Relaxed structures: Hf3Rh2PdAl3

Films of Hf3Rh2PdAl3 with (10-10) faces were cut to different thicknesses. Each has the bulk's composition, and bare surfaces. Indices refer to the conventional cell of the ordered crystal (P-62m). The in-plane lattice was held at the bulk's, and all atoms relaxed.

The (10-10) surface of Hf3Rh2PdAl3 (P-62m), 6.2 Å film, relaxed in r2SCAN:
9
Lattice="7.1414 0 0 0 3.4583 0 0 0 18.0111" pbc="T T F"
Hf 5.135 0 6.672
Rh 7.101 1.729 7.07
Al 2.611 1.729 7.222
Hf 0.649 0 9.006
Pd 3.541 0 9.006
Al 5.395 1.729 9.006
Al 2.611 1.729 10.789
Rh 7.101 1.729 10.941
Hf 5.135 0 11.339

The (10-10) surface of Hf3Rh2PdAl3 (P-62m), 6.2 Å film, relaxed in PBEsol:
9
Lattice="7.1071 0 0 0 3.4425 0 0 0 18.0111" pbc="T T F"
Hf 5.124 0 6.681
Rh 7.071 1.721 7.079
Al 2.588 1.721 7.228
Hf 0.638 0 9.006
Pd 3.518 0 9.006
Al 5.365 1.721 9.006
Al 2.588 1.721 10.783
Rh 7.071 1.721 10.932
Hf 5.124 0 11.33

The (10-10) surface of Hf3Rh2PdAl3 (P-62m), 12.3 Å film, relaxed in r2SCAN:
18
Lattice="7.1414 0 0 0 3.4583 0 0 0 24.1653" pbc="T T F"
Hf 5.086 0 6.72
Rh 7.061 1.729 7.04
Al 2.574 1.729 7.141
Hf 0.67 0 8.95
Pd 3.556 0 8.975
Al 5.427 1.729 9.076
Al 2.68 1.729 10.602
Rh 0.027 1.729 11.027
Hf 5.054 0 11.546
Hf 1.483 0 12.619
Rh 3.598 1.729 13.139
Al 6.251 1.729 13.564
Al 1.857 1.729 15.089
Hf 4.241 0 15.215
Pd 7.127 0 15.19
Al 6.145 1.729 17.024
Rh 3.49 1.729 17.126
Hf 1.515 0 17.446

The (10-10) surface of Hf3Rh2PdAl3 (P-62m), 12.3 Å film, relaxed in PBEsol:
18
Lattice="7.1071 0 0 0 3.4425 0 0 0 24.1653" pbc="T T F"
Hf 5.085 0 6.739
Rh 7.039 1.721 7.066
Al 2.556 1.721 7.153
Hf 0.667 0 8.968
Pd 3.535 0 8.98
Al 5.402 1.721 9.088
Al 2.657 1.721 10.613
Rh 0.02 1.721 11.037
Hf 5.019 0 11.54
Hf 1.465 0 12.626
Rh 3.574 1.721 13.129
Al 6.211 1.721 13.552
Al 1.849 1.721 15.077
Hf 4.22 0 15.197
Pd 7.089 0 15.185
Al 6.11 1.721 17.012
Rh 3.485 1.721 17.099
Hf 1.532 0 17.426

The (10-10) surface of Hf3Rh2PdAl3 (P-62m), 18.5 Å film, relaxed in r2SCAN:
27
Lattice="7.1414 0 0 0 3.4583 0 0 0 30.3195" pbc="T T F"
Hf 5.077 0 6.698
Rh 7.053 1.729 7.018
Al 2.567 1.729 7.108
Hf 0.657 0 8.939
Pd 3.541 0 8.956
Al 5.416 1.729 9.053
Al 2.653 1.729 10.581
Rh 0.012 1.729 11.008
Hf 5.034 0 11.522
Hf 1.49 0 12.623
Rh 3.596 1.729 13.1
Al 6.251 1.729 13.549
Pd 0.027 0 15.16
Hf 4.246 0 15.16
Al 1.872 1.729 15.16
Al 6.251 1.729 16.77
Rh 3.596 1.729 17.219
Hf 1.49 0 17.697
Hf 5.034 0 18.797
Rh 0.012 1.729 19.312
Al 2.653 1.729 19.738
Al 5.416 1.729 21.267
Hf 0.657 0 21.381
Pd 3.541 0 21.363
Al 2.567 1.729 23.212
Rh 7.053 1.729 23.302
Hf 5.077 0 23.621

The (10-10) surface of Hf3Rh2PdAl3 (P-62m), 18.5 Å film, relaxed in PBEsol:
27
Lattice="7.1071 0 0 0 3.4425 0 0 0 30.3195" pbc="T T F"
Hf 5.077 0 6.737
Al 2.549 1.721 7.139
Rh 7.031 1.721 7.062
Hf 0.655 0 8.973
Pd 3.524 0 8.977
Al 5.395 1.721 9.083
Al 2.633 1.721 10.607
Rh 0.009 1.721 11.036
Hf 5 0 11.531
Hf 1.477 0 12.642
Rh 3.574 1.721 13.11
Al 6.212 1.721 13.549
Pd 0.023 0 15.16
Hf 4.229 0 15.16
Al 1.868 1.721 15.16
Al 6.212 1.721 16.77
Rh 3.574 1.721 17.209
Hf 1.477 0 17.678
Hf 5 0 18.788
Rh 0.009 1.721 19.284
Al 2.633 1.721 19.713
Al 5.395 1.721 21.237
Hf 0.655 0 21.346
Pd 3.524 0 21.342
Al 2.549 1.721 23.18
Rh 7.031 1.721 23.257
Hf 5.077 0 23.583
